Relaxed structures: Li2MnV3O8

Shear strain was applied to Li2MnV3O8 between [1-100] and [0001]. The strain is the decrease of the right angle between them, in hundredths of a radian. Indices refer to the conventional cell of the ordered crystal (P63mc). Only the atoms relaxed in the strained cells.

Li2MnV3O8 (P63mc), +1.5% shear strain between [1-100] and [0001], spin-polarized, relaxed in PBE (Quantum ESPRESSO):
{"group": "Cm", "cell": {"a": 9.974, "b": 5.758, "c": 9.766, "beta": 90.86}, "sites": [["Li", "2a", 0.1686, 0.5, 0.8942], ["Li", "2a", 0.3351, 0, 0.3942], ["Li", "2a", 0.4971, 0.5, 0.9946], ["Li", "2a", 0.4973, 0.5, 0.4946], ["Mn", "2a", 0.1662, 0.5, 0.4964], ["Mn", "2a", 0.3324, 0, 0.9964], ["O", "2a", 0.0011, 0, 0.3098], ["O", "2a", 0.0014, 0, 0.8098], ["O", "2a", 0.0182, 0.5, 0.3344], ["O", "2a", 0.159, 0, 0.1075], ["O", "2a", 0.1656, 0.5, 0.0937], ["O", "2a", 0.3323, 0, 0.5937], ["O", "2a", 0.3385, 0.5, 0.607], ["O", "2a", 0.486, 0, 0.8331], ["O", "4b", 0.0794, 0.2404, 0.6073], ["O", "4b", 0.2437, 0.2744, 0.3336], ["O", "4b", 0.2603, 0.2254, 0.8343], ["O", "4b", 0.4188, 0.259, 0.1071], ["V", "2a", 0.1746, 0, 0.7123], ["V", "2a", 0.3237, 0.5, 0.2155], ["V", "4b", 0.0872, 0.2627, 0.2131], ["V", "4b", 0.412, 0.2364, 0.7148]]}

Li2MnV3O8 (P63mc), +3% shear strain between [1-100] and [0001], spin-polarized, relaxed in PBE (Quantum ESPRESSO):
{"group": "Cm", "cell": {"a": 9.975, "b": 5.758, "c": 9.767, "beta": 91.72}, "sites": [["Li", "2a", 0.1709, 0.5, 0.8944], ["Li", "2a", 0.3364, 0, 0.3944], ["Li", "2a", 0.4941, 0.5, 0.9945], ["Li", "2a", 0.495, 0.5, 0.4945], ["Mn", "2a", 0.1655, 0.5, 0.4963], ["Mn", "2a", 0.3308, 0, 0.9964], ["O", "2a", 0.002, 0, 0.31], ["O", "2a", 0.0031, 0, 0.81], ["O", "2a", 0.0192, 0.5, 0.3347], ["O", "2a", 0.1572, 0, 0.1077], ["O", "2a", 0.1642, 0.5, 0.0939], ["O", "2a", 0.3316, 0, 0.5939], ["O", "2a", 0.3378, 0.5, 0.6068], ["O", "2a", 0.4888, 0, 0.8317], ["O", "4b", 0.0792, 0.2399, 0.6072], ["O", "4b", 0.2451, 0.2745, 0.3334], ["O", "4b", 0.2625, 0.2252, 0.8348], ["O", "4b", 0.4174, 0.2585, 0.1069], ["V", "2a", 0.1741, 0, 0.7109], ["V", "2a", 0.323, 0.5, 0.2166], ["V", "4b", 0.0866, 0.2622, 0.2127], ["V", "4b", 0.4123, 0.2361, 0.7155]]}

Li2MnV3O8 (P63mc), +4.5% shear strain between [1-100] and [0001], spin-polarized, relaxed in PBE (Quantum ESPRESSO):
{"group": "Cm", "cell": {"a": 9.977, "b": 5.758, "c": 9.768, "beta": 92.58}, "sites": [["Li", "2a", 0.1733, 0.5, 0.8948], ["Li", "2a", 0.3375, 0, 0.3947], ["Li", "2a", 0.491, 0.5, 0.9942], ["Li", "2a", 0.4928, 0.5, 0.4943], ["Mn", "2a", 0.165, 0.5, 0.4963], ["Mn", "2a", 0.3291, 0, 0.9966], ["O", "2a", 0.0027, 0, 0.31], ["O", "2a", 0.005, 0, 0.8102], ["O", "2a", 0.02, 0.5, 0.3348], ["O", "2a", 0.1554, 0, 0.108], ["O", "2a", 0.1627, 0.5, 0.094], ["O", "2a", 0.331, 0, 0.594], ["O", "2a", 0.3373, 0.5, 0.6068], ["O", "2a", 0.4919, 0, 0.8301], ["O", "4b", 0.079, 0.2394, 0.607], ["O", "4b", 0.2463, 0.2746, 0.3334], ["O", "4b", 0.2649, 0.2251, 0.8354], ["O", "4b", 0.4158, 0.2581, 0.1067], ["V", "2a", 0.1739, 0, 0.7095], ["V", "2a", 0.3222, 0.5, 0.2175], ["V", "4b", 0.0861, 0.2619, 0.2123], ["V", "4b", 0.4127, 0.2357, 0.7162]]}
